Relaxed structures: AlB2

In AlB2, every Al atom was replaced by Zr or Hf. Each began in the structure of AlB2, and the atoms and the lattice relaxed within its symmetry.

HfB2 (P6/mmm), held on the lattice of AlB2, relaxed in PBEsol (VASP):
{"group": "P6/mmm", "cell": {"a": 2.999, "c": 3.259}, "sites": [["B", "2d", "1/3", "2/3", 0.5], ["Hf", "1a", 0, 0, 0]]}
